Relaxed structures: Ti5TaAl2C4

Biaxial strain was applied to Ti5TaAl2C4 in the (0001) plane. Positive strain is tensile. The atoms and the rest of the lattice relaxed, so that the only stress is the imposed one.

Ti5TaAl2C4 (P3m1), relaxed in r2SCAN (VASP):
{"group": "P3m1", "cell": {"a": 3.082, "c": 18.627}, "sites": [["Al", "1b", "1/3", "2/3", 0.252], ["Al", "1b", "1/3", "2/3", 0.7496], ["C", "1a", 0, 0, 0.5698], ["C", "1a", 0, 0, 0.9289], ["C", "1c", "2/3", "1/3", 0.0666], ["C", "1c", "2/3", "1/3", 0.4312], ["Ta", "1a", 0, 0, 0.1306], ["Ti", "1a", 0, 0, 0.3729], ["Ti", "1b", "1/3", "2/3", 0.5002], ["Ti", "1b", "1/3", "2/3", 0.9991], ["Ti", "1c", "2/3", "1/3", 0.6274], ["Ti", "1c", "2/3", "1/3", 0.8716]]}

Ti5TaAl2C4 (P3m1), -1.2% biaxial strain in the (0001) plane, relaxed in r2SCAN (VASP):
{"group": "P3m1", "cell": {"a": 3.045, "c": 18.754}, "sites": [["Al", "1b", "1/3", "2/3", 0.2522], ["Al", "1b", "1/3", "2/3", 0.7494], ["C", "1a", 0, 0, 0.5697], ["C", "1a", 0, 0, 0.9288], ["C", "1c", "2/3", "1/3", 0.0662], ["C", "1c", "2/3", "1/3", 0.4315], ["Ta", "1a", 0, 0, 0.1311], ["Ti", "1a", 0, 0, 0.3729], ["Ti", "1b", "1/3", "2/3", 0.5003], ["Ti", "1b", "1/3", "2/3", 0.9992], ["Ti", "1c", "2/3", "1/3", 0.6275], ["Ti", "1c", "2/3", "1/3", 0.8712]]}

Ti5TaAl2C4 (P3m1), -1.2% biaxial strain in the (0001) plane, relaxed in PBEsol (VASP):
{"group": "P3m1", "cell": {"a": 3.027, "c": 18.636}, "sites": [["Al", "1b", "1/3", "2/3", 0.2526], ["Al", "1b", "1/3", "2/3", 0.7493], ["C", "1a", 0, 0, 0.5694], ["C", "1a", 0, 0, 0.9289], ["C", "1c", "2/3", "1/3", 0.0657], ["C", "1c", "2/3", "1/3", 0.4318], ["Ta", "1a", 0, 0, 0.1307], ["Ti", "1a", 0, 0, 0.3737], ["Ti", "1b", "1/3", "2/3", 0.5004], ["Ti", "1b", "1/3", "2/3", 0.999], ["Ti", "1c", "2/3", "1/3", 0.6271], ["Ti", "1c", "2/3", "1/3", 0.8715]]}

Ti5TaAl2C4 (P3m1), +1.2% biaxial strain in the (0001) plane, relaxed in r2SCAN (VASP):
{"group": "P3m1", "cell": {"a": 3.119, "c": 18.512}, "sites": [["Al", "1b", "1/3", "2/3", 0.2518], ["Al", "1b", "1/3", "2/3", 0.7496], ["C", "1a", 0, 0, 0.5699], ["C", "1a", 0, 0, 0.9289], ["C", "1c", "2/3", "1/3", 0.067], ["C", "1c", "2/3", "1/3", 0.4309], ["Ta", "1a", 0, 0, 0.1302], ["Ti", "1a", 0, 0, 0.3731], ["Ti", "1b", "1/3", "2/3", 0.5001], ["Ti", "1b", "1/3", "2/3", 0.9992], ["Ti", "1c", "2/3", "1/3", 0.6272], ["Ti", "1c", "2/3", "1/3", 0.872]]}

Ti5TaAl2C4 (P3m1), +1.2% biaxial strain in the (0001) plane, relaxed in PBEsol (VASP):
{"group": "P3m1", "cell": {"a": 3.1, "c": 18.375}, "sites": [["Al", "1b", "1/3", "2/3", 0.2523], ["Al", "1b", "1/3", "2/3", 0.7496], ["C", "1a", 0, 0, 0.5696], ["C", "1a", 0, 0, 0.9291], ["C", "1c", "2/3", "1/3", 0.0663], ["C", "1c", "2/3", "1/3", 0.4312], ["Ta", "1a", 0, 0, 0.1297], ["Ti", "1a", 0, 0, 0.3738], ["Ti", "1b", "1/3", "2/3", 0.5003], ["Ti", "1b", "1/3", "2/3", 0.999], ["Ti", "1c", "2/3", "1/3", 0.6267], ["Ti", "1c", "2/3", "1/3", 0.8725]]}

Ti5TaAl2C4 (P3m1), +2.4% biaxial strain in the (0001) plane, relaxed in r2SCAN (VASP):
{"group": "P3m1", "cell": {"a": 3.156, "c": 18.402}, "sites": [["Al", "1b", "1/3", "2/3", 0.2517], ["Al", "1b", "1/3", "2/3", 0.7497], ["C", "1a", 0, 0, 0.57], ["C", "1a", 0, 0, 0.9289], ["C", "1c", "2/3", "1/3", 0.0674], ["C", "1c", "2/3", "1/3", 0.4306], ["Ta", "1a", 0, 0, 0.1299], ["Ti", "1a", 0, 0, 0.3732], ["Ti", "1b", "1/3", "2/3", 0.5001], ["Ti", "1b", "1/3", "2/3", 0.9993], ["Ti", "1c", "2/3", "1/3", 0.627], ["Ti", "1c", "2/3", "1/3", 0.8724]]}

Ti5TaAl2C4 (P3m1), +2.4% biaxial strain in the (0001) plane, relaxed in PBEsol (VASP):
{"group": "P3m1", "cell": {"a": 3.137, "c": 18.257}, "sites": [["Al", "1b", "1/3", "2/3", 0.2522], ["Al", "1b", "1/3", "2/3", 0.7496], ["C", "1a", 0, 0, 0.5697], ["C", "1a", 0, 0, 0.929], ["C", "1c", "2/3", "1/3", 0.0666], ["C", "1c", "2/3", "1/3", 0.431], ["Ta", "1a", 0, 0, 0.1293], ["Ti", "1a", 0, 0, 0.374], ["Ti", "1b", "1/3", "2/3", 0.5002], ["Ti", "1b", "1/3", "2/3", 0.9991], ["Ti", "1c", "2/3", "1/3", 0.6264], ["Ti", "1c", "2/3", "1/3", 0.8729]]}

Ti5TaAl2C4 (P3m1), +2.4% biaxial strain in the (0001) plane, other dimensions held, relaxed in r2SCAN (VASP):
{"group": "P3m1", "cell": {"a": 3.156, "c": 18.627}, "sites": [["Al", "1b", "1/3", "2/3", 0.2513], ["Al", "1b", "1/3", "2/3", 0.7497], ["C", "1a", 0, 0, 0.5696], ["C", "1a", 0, 0, 0.9294], ["C", "1c", "2/3", "1/3", 0.0673], ["C", "1c", "2/3", "1/3", 0.4308], ["Ta", "1a", 0, 0, 0.1294], ["Ti", "1a", 0, 0, 0.3737], ["Ti", "1b", "1/3", "2/3", 0.4999], ["Ti", "1b", "1/3", "2/3", 0.9995], ["Ti", "1c", "2/3", "1/3", 0.6262], ["Ti", "1c", "2/3", "1/3", 0.8733]]}

Ti5TaAl2C4 (P3m1), +2.4% biaxial strain in the (0001) plane, other dimensions held, relaxed in PBEsol (VASP):
{"group": "P3m1", "cell": {"a": 3.137, "c": 18.497}, "sites": [["Al", "1b", "1/3", "2/3", 0.2517], ["Al", "1b", "1/3", "2/3", 0.7497], ["C", "1a", 0, 0, 0.5692], ["C", "1a", 0, 0, 0.9296], ["C", "1c", "2/3", "1/3", 0.0666], ["C", "1c", "2/3", "1/3", 0.4312], ["Ta", "1a", 0, 0, 0.1287], ["Ti", "1a", 0, 0, 0.3745], ["Ti", "1b", "1/3", "2/3", 0.5], ["Ti", "1b", "1/3", "2/3", 0.9993], ["Ti", "1c", "2/3", "1/3", 0.6256], ["Ti", "1c", "2/3", "1/3", 0.8739]]}
